Orthorhombic In2Ga4PAs5 from first principles

The starting structure is that of GaAs (F-43m), with 1/3 of the Ga replaced by In and 1/6 of the As replaced by P in one ordered arrangement.

Structure relaxed by HSE06 in our DFT code. Relaxed separately: r2SCAN (our DFT code) and the machine-learned potential PET-MAD-S 1.6.

Computing times, on virtual CPUs of a shared AMD EPYC server
Method | k-points | One run
HSE06 (our DFT code) | 6×2×5 | 1.9 min on 4 CPUs
r2SCAN (our DFT code) | 6×2×5 | 2 min on 1 CPU
r2SCAN+rVV10 (VASP) | 6×2×5 | not given
TASK (VASP) | 6×2×5 | not given
DD-RSH-CAM (our DFT code) | 4×1×3 | 2.6 min on 1 CPU
PET-MAD-S 1.6 | n/a | under 1 s on 1 CPU
One run is the wall time to compute the 12-atom cell from scratch, at fixed geometry with those k-points, plus any analysis of its bands, orbitals and charges, which differs between methods. One run of DD-RSH-CAM (our DFT code) leaves out the run for its permittivity.

The formation energy's elemental references include orthorhombic P. The hardness isn't simulated, but is estimated as 0.151 times the shear modulus, by Teter's empirical rule. In tests on known covalent crystals, that was typically within 20% of the measured hardness, and at times 50% off. It leaves out the hardening of real samples by alloying, dopants and other defects.

Orthorhombic, Pmm2 (No. 25), with a = 4.090 Å, b = 12.265 Å, c = 5.793 Å
P 1b (0, 1/2, 0.224)
Ga 2g (0, 0.3368, 0.003), 2h (1/2, 0.1703, 0.503)
As 2g (0, 0.1770, 0.262), 1c (1/2, 0, 0.725), 2h (1/2, 0.3288, 0.762)
In 1a (0, 0, 0.003), 1d (1/2, 1/2, 0.487)

Band gap (eV): HSE06 gives 1.01, r2SCAN gives 0.69
Formation energy (eV/atom): HSE06 gives −0.420, r2SCAN gives −0.428, PET-MAD-S 1.6 gives −0.419
Volume per atom (Å³): HSE06 gives 24.21, r2SCAN gives 24.09, PET-MAD-S 1.6 gives 24.15
Bulk modulus (GPa): PET-MAD-S 1.6 gives 62
Vickers hardness estimate (GPa): PET-MAD-S 1.6 gives 5.4

In HSE06 the gap is direct. Local-orbital PBEsol in the program GPAW disagrees on the band gap, giving 0.16 eV. PBEsol in our DFT code disagrees on the band gap, giving 0.20 eV.

At 0 K, HSE06 finds no imaginary vibration at the zone centre.